Relaxed structures: MgSnPAs

In MgSnPAs, every As atom was replaced by Sb or Bi. Each began in the structure of MgSnPAs, and the atoms and the lattice relaxed within its symmetry.

MgSnPAs (I212121), relaxed in HSE06 (VASP):
{"group": "I2_12_12_1", "cell": {"a": 5.947, "b": 6.018, "c": 11.694}, "sites": [["As", "4a", 0.2455, 0.5, 0.75], ["Mg", "4c", 0, 0.25, 0.6171], ["P", "4b", 0.25, 0.0094, 0], ["Sn", "4c", 0, 0.25, 0.1232]]}

MgSnPAs (I212121), relaxed in PBEsol (VASP):
{"group": "I2_12_12_1", "cell": {"a": 5.932, "b": 6.029, "c": 11.686}, "sites": [["As", "4a", 0.2422, 0.5, 0.75], ["Mg", "4c", 0, 0.25, 0.6158], ["P", "4b", 0.25, 0.0094, 0], ["Sn", "4c", 0, 0.25, 0.1237]]}

MgSnPAs (I212121), relaxed in TPSS (VASP):
{"group": "I2_12_12_1", "cell": {"a": 5.983, "b": 6.066, "c": 11.8}, "sites": [["As", "4a", 0.2428, 0.5, 0.75], ["Mg", "4c", 0, 0.25, 0.6162], ["P", "4b", 0.25, 0.0083, 0], ["Sn", "4c", 0, 0.25, 0.1237]]}

MgSnPSb (I212121), relaxed in PBEsol (VASP):
{"group": "I2_12_12_1", "cell": {"a": 6.066, "b": 6.291, "c": 12.189}, "sites": [["Mg", "4c", 0, 0.25, 0.5985], ["P", "4b", 0.25, 0.0183, 0], ["Sb", "4a", 0.2252, 0.5, 0.75], ["Sn", "4c", 0, 0.25, 0.1194]]}

MgSnPSb (I212121), relaxed in TPSS (VASP):
{"group": "I2_12_12_1", "cell": {"a": 6.139, "b": 6.327, "c": 12.306}, "sites": [["Mg", "4c", 0, 0.25, 0.5995], ["P", "4b", 0.25, 0.0165, 0], ["Sb", "4a", 0.2277, 0.5, 0.75], ["Sn", "4c", 0, 0.25, 0.119]]}

MgSnPBi (I212121), relaxed in PBEsol (VASP):
{"group": "I2_12_12_1", "cell": {"a": 5.994, "b": 6.389, "c": 12.502}, "sites": [["Bi", "4a", 0.2037, 0.5, 0.75], ["Mg", "4c", 0, 0.25, 0.5877], ["P", "4b", 0.25, 0.024, 0], ["Sn", "4c", 0, 0.25, 0.1208]]}

MgSnPBi (I212121), relaxed in TPSS (VASP):
{"group": "I2_12_12_1", "cell": {"a": 6.076, "b": 6.426, "c": 12.636}, "sites": [["Bi", "4a", 0.2055, 0.5, 0.75], ["Mg", "4c", 0, 0.25, 0.588], ["P", "4b", 0.25, 0.0222, 0], ["Sn", "4c", 0, 0.25, 0.1206]]}

MgSnPSb (I212121), held on the lattice of MgSnPAs, relaxed in HSE06 (VASP):
{"group": "I2_12_12_1", "cell": {"a": 5.948, "b": 6.018, "c": 11.694}, "sites": [["Mg", "4c", 0, 0.25, 0.5955], ["P", "4b", 0.25, 0.0176, 0], ["Sb", "4a", 0.2192, 0.5, 0.75], ["Sn", "4c", 0, 0.25, 0.1211]]}

MgSnPSb (I212121), held on the lattice of MgSnPAs, relaxed in PBEsol (VASP):
{"group": "I2_12_12_1", "cell": {"a": 5.932, "b": 6.029, "c": 11.686}, "sites": [["Mg", "4c", 0, 0.25, 0.5912], ["P", "4b", 0.25, 0.021, 0], ["Sb", "4a", 0.2111, 0.5, 0.75], ["Sn", "4c", 0, 0.25, 0.1237]]}

MgSnPSb (I212121), held on the lattice of MgSnPAs, relaxed in TPSS (VASP):
{"group": "I2_12_12_1", "cell": {"a": 5.984, "b": 6.066, "c": 11.8}, "sites": [["Mg", "4c", 0, 0.25, 0.593], ["P", "4b", 0.25, 0.0185, 0], ["Sb", "4a", 0.2147, 0.5, 0.75], ["Sn", "4c", 0, 0.25, 0.1229]]}
